Relaxed structures: K2SeBr6

In K2SeBr6, every K atom was replaced by Rb or Cs. Each began in the structure of K2SeBr6, and the atoms and the lattice relaxed within its symmetry.

Rb2SeBr6 (Fm-3m), relaxed in PBEsol (ABINIT):
{"group": "Fm-3m", "cell": {"a": 10.476}, "sites": [["Br", "24e", 0, 0, 0.2454], ["Rb", "8c", 0.25, 0.25, 0.25], ["Se", "4a", 0, 0, 0]]}

Cs2SeBr6 (Fm-3m), relaxed in PBEsol (ABINIT):
{"group": "Fm-3m", "cell": {"a": 10.684}, "sites": [["Br", "24e", 0, 0, 0.2412], ["Cs", "8c", 0.25, 0.25, 0.25], ["Se", "4a", 0, 0, 0]]}

Rb2SeBr6 (Fm-3m), held on the lattice of K2SeBr6, relaxed in PBEsol (ABINIT):
{"group": "Fm-3m", "cell": {"a": 10.351}, "sites": [["Br", "24e", 0, 0, 0.2477], ["Rb", "8c", 0.25, 0.25, 0.25], ["Se", "4a", 0, 0, 0]]}
